Computed properties of ZrTiTa2Si2 (P4mm)

This crystal was derived from ZrTaSi (P4/nmm) by replacing 50% of the Zr by Ti in an ordered pattern.

We optimised the atoms and lattice with plane-wave r2SCAN in our DFT code, keeping the symmetry. We then ran RPA@r2SCAN (VASP) on the result. For comparison we relaxed it with the hybrid HSE06 (our DFT code) and PBEsol (our DFT code).

Computing times, on virtual CPUs of a shared AMD EPYC server
Method | k-points | One run
r2SCAN (our DFT code) | 11×11×6 | 52 s on 1 CPU
r2SCAN (VASP) | 11×11×6 | not given
PBEsol (our DFT code) | 11×11×6 | 35 s on 1 CPU
r2SCAN-L (VASP) | 11×11×6 | not given
revTPSS (VASP) | 11×11×6 | not given
HSE06 (our DFT code) | 9×9×5 | 53 s on 4 CPUs
RPA@r2SCAN (VASP) | n/a | not given
PBEsol+DMFT (w2dynamics) | 12×12×6 | not given
One run is the wall time to compute the 6-atom cell from scratch, at fixed geometry with those k-points, plus any analysis of its bands, orbitals and charges, which differs between methods. The RPA's time for a cell covers about twenty starts of its program, on the primitive cell and several k-meshes, which count as one run. DMFT's k-points and times are for primitive cells, which can have fewer atoms, and one run covers its bands and all the iterations of its loop.

The RPA's numerical error is about 5 meV per atom in a crystal with a clear gap and 15 in one without, or at times three times that, so it doesn't resolve smaller differences. HSE06 tends to make a metal's bands too wide and its moments too large, so a GGA is often nearer to measurement. The density of states is a broadened average over interpolated bands, and can be 20% or more from the value at the Fermi level itself.

Property | Method and value
Formation energy (eV/atom) | r2SCAN gives −0.639, HSE06 gives −0.680, PBEsol gives −0.641, RPA@r2SCAN gives −0.592
Volume per atom (Å³) | r2SCAN gives 17.38, HSE06 gives 17.28, PBEsol gives 17.03
Density of states at E_F (states/eV per atom) | r2SCAN gives 0.43, HSE06 gives 0.34, PBEsol gives 0.47
Highest phonon at Γ (cm⁻¹) | r2SCAN gives 391, HSE06 gives 399, PBEsol gives 392

It has no band gap in r2SCAN, and the states at the Fermi level are mainly Ta d and Ti d. It has none in HSE06 either. Dynamical mean-field theory (PBEsol+DMFT in w2dynamics; U = 3.7 eV and J = 0.57 eV on Ti d) describes the paramagnet at 600 K. Such results depend on U and J. The paramagnet is a Fermi liquid. It has a mass enhancement of 1.1 and no large unscreened d moment.

At 0 K, r2SCAN finds no imaginary vibration at the zone centre, though PBEsol finds it unstable against strain.

The crystal is tetragonal (P4mm). Its primitive cell in POSCAR format:
ZrTiTa2Si2
1.0
3.786 0 0
0 3.786 0
0 0 7.2748
Si Ti Zr Ta
2 1 1 2
Direct
0.5 0 0.7339
0 0.5 0.2659
0.5 0 0.3587
0 0.5 0.6362
0 0 0.0026
0.5 0.5 0.0026